Relaxed structures: Na2GaBC2

In Na2GaBC2, every Ga atom was replaced by Al, In or Tl. Each began in the structure of Na2GaBC2, and the atoms and the lattice relaxed within its symmetry.

Na2InBC2 (P-6m2), held on the lattice of Na2GaBC2, relaxed in PBEsol (VASP) (doubtful):
{"group": "P-6m2", "cell": {"a": 3.166, "c": 8.606}, "sites": [["B", "1a", 0, 0, 0], ["C", "1b", 0, 0, 0.5], ["C", "1c", "1/3", "2/3", 0], ["In", "1d", "1/3", "2/3", 0.5], ["Na", "2i", "2/3", "1/3", 0.2175]]}
